Relaxed structures: Sc2GeSiO7

Biaxial strain was applied to Sc2GeSiO7 in the (010) plane. Positive strain is tensile. Indices refer to the conventional cell of the ordered crystal (Cm). The atoms and the rest of the lattice relaxed, so that the only stress is the imposed one.

Sc2GeSiO7 (Cm), +0.8% biaxial strain in the (010) plane, relaxed in PBE (Quantum ESPRESSO):
{"group": "Cm", "cell": {"a": 6.616, "b": 8.616, "c": 4.902, "beta": 102.79}, "sites": [["Ge", "2a", 0.2653, 0.5, 0.5941], ["O", "2a", 0.0119, 0, 0.5165], ["O", "2a", 0.1022, 0.5, 0.2556], ["O", "2a", 0.4075, 0, 0.7051], ["O", "4b", 0.2329, 0.1567, 0.2137], ["O", "4b", 0.2596, 0.3307, 0.7966], ["Sc", "4b", 0.0008, 0.3091, 0.9999], ["Si", "2a", 0.2266, 0, 0.4082]]}

Sc2GeSiO7 (Cm), +1.6% biaxial strain in the (010) plane, relaxed in PBE (Quantum ESPRESSO):
{"group": "Cm", "cell": {"a": 6.668, "b": 8.544, "c": 4.94, "beta": 102.79}, "sites": [["Ge", "2a", 0.2667, 0.5, 0.5917], ["O", "2a", 0.0112, 0, 0.5133], ["O", "2a", 0.102, 0.5, 0.257], ["O", "2a", 0.405, 0, 0.7058], ["O", "4b", 0.2334, 0.1574, 0.2151], ["O", "4b", 0.2596, 0.3308, 0.7966], ["Sc", "4b", 0.0013, 0.3086, 0.9995], ["Si", "2a", 0.2266, 0, 0.4097]]}

Sc2GeSiO7 (Cm), +2.4% biaxial strain in the (010) plane, relaxed in PBE (Quantum ESPRESSO):
{"group": "Cm", "cell": {"a": 6.721, "b": 8.474, "c": 4.979, "beta": 102.79}, "sites": [["Ge", "2a", 0.2678, 0.5, 0.5893], ["O", "2a", 0.0108, 0, 0.5116], ["O", "2a", 0.1021, 0.5, 0.2579], ["O", "2a", 0.403, 0, 0.7061], ["O", "4b", 0.2335, 0.1581, 0.2164], ["O", "4b", 0.2596, 0.3308, 0.7965], ["Sc", "4b", 0.0019, 0.308, 0.999], ["Si", "2a", 0.2263, 0, 0.4112]]}

Sc2GeSiO7 (Cm), +2.4% biaxial strain in the (010) plane, other dimensions held, relaxed in PBE (Quantum ESPRESSO):
{"group": "Cm", "cell": {"a": 6.721, "b": 8.69, "c": 4.979, "beta": 102.79}, "sites": [["Ge", "2a", 0.2689, 0.5, 0.5936], ["O", "2a", 0.0104, 0, 0.5099], ["O", "2a", 0.1025, 0.5, 0.2595], ["O", "2a", 0.4025, 0, 0.7042], ["O", "4b", 0.2315, 0.1557, 0.213], ["O", "4b", 0.2621, 0.3331, 0.7999], ["Sc", "4b", 0.0017, 0.3101, 0.9998], ["Si", "2a", 0.2251, 0, 0.4072]]}
